Relaxed structures: BaSrTi2O6

A uniaxial stress strained BaSrTi2O6 along [001]. Positive strain is tensile. Indices refer to the conventional cell of the ordered crystal (Amm2). On the tetragonal axes of the simpler crystal in which Sr and Ba aren't told apart, [001] is of the type <001>. The atoms and the rest of the lattice relaxed, so that the only stress is the imposed one.

BaSrTi2O6 (Amm2), -1.5% uniaxial strain along [001], relaxed in PBE (VASP):
{"group": "Amm2", "cell": {"a": 3.97, "b": 7.949, "c": 8.13}, "sites": [["Ba", "2b", 0.5, 0, 0.0402], ["O", "2a", 0, 0, 0.2808], ["O", "2a", 0, 0, 0.7792], ["O", "4d", 0, 0.2428, 0.526], ["O", "4e", 0.5, 0.2479, 0.7795], ["Sr", "2b", 0.5, 0, 0.5501], ["Ti", "4d", 0, 0.2484, 0.2993]]}

BaSrTi2O6 (Amm2), -0.75% uniaxial strain along [001], relaxed in PBE (VASP):
{"group": "Amm2", "cell": {"a": 3.964, "b": 7.934, "c": 8.192}, "sites": [["Ba", "2b", 0.5, 0, 0.0407], ["O", "2a", 0, 0, 0.2788], ["O", "2a", 0, 0, 0.7798], ["O", "4d", 0, 0.2415, 0.5247], ["O", "4e", 0.5, 0.2477, 0.7788], ["Sr", "2b", 0.5, 0, 0.5526], ["Ti", "4d", 0, 0.248, 0.3006]]}

BaSrTi2O6 (Amm2), +0.75% uniaxial strain along [001], relaxed in PBE (VASP):
{"group": "Amm2", "cell": {"a": 3.952, "b": 7.905, "c": 8.316}, "sites": [["Ba", "2b", 0.5, 0, 0.0415], ["O", "2a", 0, 0, 0.2744], ["O", "2a", 0, 0, 0.7813], ["O", "4d", 0, 0.2385, 0.5221], ["O", "4e", 0.5, 0.2474, 0.7776], ["Sr", "2b", 0.5, 0, 0.558], ["Ti", "4d", 0, 0.2471, 0.3027]]}

BaSrTi2O6 (Amm2), +1.5% uniaxial strain along [001], relaxed in PBE (VASP):
{"group": "Amm2", "cell": {"a": 3.946, "b": 7.891, "c": 8.378}, "sites": [["Ba", "2b", 0.5, 0, 0.0418], ["O", "2a", 0, 0, 0.2723], ["O", "2a", 0, 0, 0.782], ["O", "4d", 0, 0.237, 0.5208], ["O", "4e", 0.5, 0.2473, 0.777], ["Sr", "2b", 0.5, 0, 0.5608], ["Ti", "4d", 0, 0.2466, 0.3037]]}

BaSrTi2O6 (Amm2), +1.5% uniaxial strain along [001], other dimensions held, relaxed in PBE (VASP):
{"group": "Amm2", "cell": {"a": 3.958, "b": 7.919, "c": 8.378}, "sites": [["Ba", "2b", 0.5, 0, 0.0419], ["O", "2a", 0, 0, 0.2727], ["O", "2a", 0, 0, 0.7818], ["O", "4d", 0, 0.2374, 0.5206], ["O", "4e", 0.5, 0.2473, 0.7769], ["Sr", "2b", 0.5, 0, 0.5612], ["Ti", "4d", 0, 0.2465, 0.3036]]}
